Relaxed structures: InGa3O6

A uniaxial stress strained InGa3O6 along [0001]. Positive strain is tensile. The atoms and the rest of the lattice relaxed, so that the only stress is the imposed one.

InGa3O6 (R3), -1.2% uniaxial strain along [0001], relaxed in PBE:
{"group": "R3", "cell": {"a": 5.203, "c": 13.715}, "sites": [["Ga", "3a", 0, 0, 0.3531], ["Ga", "3a", 0, 0, 0.6454], ["Ga", "3a", 0, 0, 0.8581], ["In", "3a", 0, 0, 0.1363], ["O", "9b", 0.0245, 0.6731, 0.9202], ["O", "9b", 0.0593, 0.3617, 0.4155]]}

InGa3O6 (R3), +1.2% uniaxial strain along [0001], relaxed in PBE:
{"group": "R3", "cell": {"a": 5.176, "c": 14.049}, "sites": [["Ga", "3a", 0, 0, 0.1422], ["Ga", "3a", 0, 0, 0.353], ["Ga", "3a", 0, 0, 0.6478], ["In", "3a", 0, 0, 0.8619], ["O", "9b", 0.0057, 0.6906, 0.7467], ["O", "9b", 0.0279, 0.392, 0.9183]]}

InGa3O6 (R3), +2.4% uniaxial strain along [0001], relaxed in PBE:
{"group": "R3", "cell": {"a": 5.163, "c": 14.215}, "sites": [["Ga", "3a", 0, 0, 0.1422], ["Ga", "3a", 0, 0, 0.3523], ["Ga", "3a", 0, 0, 0.6483], ["In", "3a", 0, 0, 0.8611], ["O", "9b", 0.0054, 0.6902, 0.7468], ["O", "9b", 0.0276, 0.3915, 0.9186]]}

InGa3O6 (R3), +2.4% uniaxial strain along [0001], other dimensions held, relaxed in PBE:
{"group": "R3", "cell": {"a": 5.189, "c": 14.215}, "sites": [["Ga", "3a", 0, 0, 0.3522], ["Ga", "3a", 0, 0, 0.6477], ["Ga", "3a", 0, 0, 0.8582], ["In", "3a", 0, 0, 0.1389], ["O", "9b", 0.0236, 0.672, 0.9198], ["O", "9b", 0.0578, 0.3612, 0.4146]]}
